Relaxed structures: BaI2

The amount of Te in BaI2 was varied, by putting it in place of one I atom (11-fold site) in cells of 27, 18 and 9 atoms. In each cell the atoms and the lattice relaxed.

BaI2 (P-62m), relaxed in PBEsol (Quantum ESPRESSO):
{"group": "P-62m", "cell": {"a": 9.049, "c": 5.092}, "sites": [["Ba", "1b", 0, 0, 0.5], ["Ba", "2c", "1/3", "2/3", 0], ["I", "3f", 0, 0.2568, 0], ["I", "3g", 0, 0.5933, 0.5]]}

Te substituting for I (11-fold site) in BaI2 (P-62m), 5.56% Te, spin-polarized, relaxed in PBEsol (Quantum ESPRESSO):
27
Lattice="-4.612 7.823 5.0795 -4.612 -7.823 5.0795 9.0956 0 4.9661" pbc="T T T"
Ba -0.148 0 2.531
I 2.214 0 5.018
Ba -4.615 -2.659 5.082
I -1.272 -2.017 5.08
I -1.272 2.017 5.08
Ba -4.615 2.659 5.082
I 5.357 0 7.437
I 1.756 -3.153 7.543
I 1.756 3.153 7.543
I -2.879 -4.605 7.615
Ba -0.118 0 7.592
I -2.879 4.605 7.615
I -3.817 0 7.653
I 3.292 -5.868 9.902
I 3.292 5.868 9.902
Ba -0.109 -5.277 10.002
I 2.352 0 9.964
Ba -0.109 5.277 10.002
Ba -4.564 -2.614 10.149
Ba -4.564 2.614 10.149
I -1.202 -2.009 10.187
I -1.202 2.009 10.187
I -6.796 0 10.406
I 1.871 -3.17 12.579
Te -4.05 0 12.602
Ba 0.205 0 12.593
I 1.871 3.17 12.579

Te substituting for I (11-fold site) in BaI2 (P-62m), 8.33% Te, spin-polarized, relaxed in PBEsol (Quantum ESPRESSO):
{"group": "Amm2", "cell": {"a": 10.023, "b": 15.605, "c": 9.207}, "sites": [["Ba", "2a", 0, 0, 0.9906], ["Ba", "2b", 0.5, 0, 0.0248], ["Ba", "8f", 0.2526, 0.1663, 0.5039], ["I", "2a", 0, 0, 0.5989], ["I", "4c", 0.2392, 0, 0.2611], ["I", "4d", 0, 0.2066, 0.194], ["I", "4e", 0.5, 0.2008, 0.2085], ["I", "8f", 0.2599, 0.1269, 0.8701], ["Te", "2b", 0.5, 0, 0.5625]]}

Te substituting for I (11-fold site) in BaI2 (P-62m), 16.7% Te, spin-polarized, relaxed in PBEsol (Quantum ESPRESSO):
9
Lattice="0 0 -4.9408 4.6563 -7.8018 0 -4.6563 -7.8018 0" pbc="T T T"
I 1.871 -12.441 -2.47
Ba -4.547 -7.802 -2.47
Te 0.636 -7.802 -2.47
I 1.871 -3.163 -2.47
Ba 0.067 -10.392 0
I 3.439 -9.771 0
I -2.185 -7.802 0
I 3.439 -5.832 0
Ba 0.067 -5.212 0
